Relaxed structures: Zr2Fe2Al

In Zr2Fe2Al, a fraction x of the Al atoms was replaced by Ga. Every composition used one cell of 10 atoms with 2 of these sites, and the atoms and the lattice relaxed.

Zr2Fe2Al (C2/m), relaxed in r2SCAN (our DFT code):
{"group": "C2/m", "cell": {"a": 8.67, "b": 5.16, "c": 4.082, "beta": 118.07}, "sites": [["Al", "2c", 0, 0, 0.5], ["Fe", "4g", 0, 0.2957, 0], ["Zr", "4i", 0.2119, 0.5, 0.712]]}

Zr2Fe2Al (C2/m), relaxed in PBEsol (our DFT code):
{"group": "C2/m", "cell": {"a": 8.601, "b": 5.139, "c": 4.024, "beta": 117.84}, "sites": [["Al", "2c", 0, 0, 0.5], ["Fe", "4g", 0, 0.2928, 0], ["Zr", "4i", 0.211, 0.5, 0.7111]]}

Zr2Fe2Al (C2/m), relaxed in OFR2 (VASP):
{"group": "C2/m", "cell": {"a": 8.624, "b": 5.14, "c": 4.044, "beta": 117.94}, "sites": [["Al", "2c", 0, 0, 0.5], ["Fe", "4g", 0, 0.2946, 0], ["Zr", "4i", 0.2117, 0.5, 0.7118]]}

Zr2Fe2Al (C2/m), relaxed in HISS (our DFT code):
{"group": "C2/m", "cell": {"a": 8.493, "b": 5.152, "c": 4.166, "beta": 119.35}, "sites": [["Al", "2c", 0, 0, 0.5], ["Fe", "4g", 0, 0.2975, 0], ["Zr", "4i", 0.2132, 0.5, 0.7132]]}

Zr2Fe2Al (started in C2/m), relaxed in HSE06 (our DFT code):
{"group": "Immm", "cell": {"a": 4.144, "b": 5.142, "c": 7.489}, "sites": [["Al", "2b", 0, 0.5, 0.5], ["Fe", "4g", 0, 0.2973, 0], ["Zr", "4i", 0, 0, 0.2866]]}

Zr2Fe2Al (C2/m), relaxed in WC (SIESTA):
{"group": "C2/m", "cell": {"a": 8.613, "b": 5.16, "c": 4.019, "beta": 117.75}, "sites": [["Al", "2c", 0, 0, 0.5], ["Fe", "4g", 0, 0.2919, 0], ["Zr", "4i", 0.2105, 0.5, 0.7107]]}

Zr4Fe4AlGa (C2/m), relaxed in PBEsol (our DFT code):
{"group": "C2/m", "cell": {"a": 8.609, "b": 5.127, "c": 8.014, "beta": 117.79}, "sites": [["Al", "2c", 0, 0, 0.5], ["Fe", "8j", 0.0017, 0.293, 0.2501], ["Ga", "2a", 0, 0, 0], ["Zr", "4i", 0.2102, 0.5, 0.607], ["Zr", "4i", 0.2114, 0.5, 0.1036]]}

Zr4Fe4AlGa (C2/m), relaxed in OFR2 (VASP):
{"group": "C2/m", "cell": {"a": 8.626, "b": 5.127, "c": 8.052, "beta": 117.83}, "sites": [["Al", "2c", 0, 0, 0.5], ["Fe", "8j", 0.0014, 0.2947, 0.2499], ["Ga", "2a", 0, 0, 0], ["Zr", "4i", 0.2108, 0.5, 0.607], ["Zr", "4i", 0.2121, 0.5, 0.1043]]}

Zr4Fe4AlGa (C2/m), relaxed in HISS (our DFT code):
{"group": "C2/m", "cell": {"a": 8.485, "b": 5.151, "c": 8.289, "beta": 119.23}, "sites": [["Al", "2a", 0, 0, 0], ["Fe", "8j", 0.0011, 0.2975, 0.7508], ["Ga", "2c", 0, 0, 0.5], ["Zr", "4i", 0.2126, 0.5, 0.1076], ["Zr", "4i", 0.213, 0.5, 0.6051]]}

Zr4Fe4AlGa (C2/m), relaxed in HSE06 (our DFT code):
{"group": "C2/m", "cell": {"a": 8.55, "b": 5.14, "c": 8.254, "beta": 118.83}, "sites": [["Al", "2a", 0, 0, 0], ["Fe", "8j", 0.0009, 0.2975, 0.7506], ["Ga", "2c", 0, 0, 0.5], ["Zr", "4i", 0.2127, 0.5, 0.1074], ["Zr", "4i", 0.2133, 0.5, 0.6056]]}

Zr4Fe4AlGa (C2/m), relaxed in WC (SIESTA):
{"group": "C2/m", "cell": {"a": 8.622, "b": 5.15, "c": 8.009, "beta": 117.71}, "sites": [["Al", "2c", 0, 0, 0.5], ["Fe", "8j", 0.0016, 0.2922, 0.2502], ["Ga", "2a", 0, 0, 0], ["Zr", "4i", 0.2097, 0.5, 0.6066], ["Zr", "4i", 0.211, 0.5, 0.1035]]}

Zr2Fe2Ga (C2/m), relaxed in r2SCAN (our DFT code):
{"group": "C2/m", "cell": {"a": 8.67, "b": 5.141, "c": 4.045, "beta": 117.8}, "sites": [["Fe", "4g", 0, 0.296, 0], ["Ga", "2c", 0, 0, 0.5], ["Zr", "4i", 0.2113, 0.5, 0.7113]]}

Zr2Fe2Ga (C2/m), relaxed in PBEsol (our DFT code):
{"group": "C2/m", "cell": {"a": 8.604, "b": 5.116, "c": 3.99, "beta": 117.59}, "sites": [["Fe", "4g", 0, 0.2932, 0], ["Ga", "2c", 0, 0, 0.5], ["Zr", "4i", 0.2106, 0.5, 0.7107]]}

Zr2Fe2Ga (C2/m), relaxed in HISS (our DFT code):
{"group": "C2/m", "cell": {"a": 8.468, "b": 5.159, "c": 4.121, "beta": 119.11}, "sites": [["Fe", "4g", 0, 0.2981, 0], ["Ga", "2c", 0, 0, 0.5], ["Zr", "4i", 0.2124, 0.5, 0.7125]]}
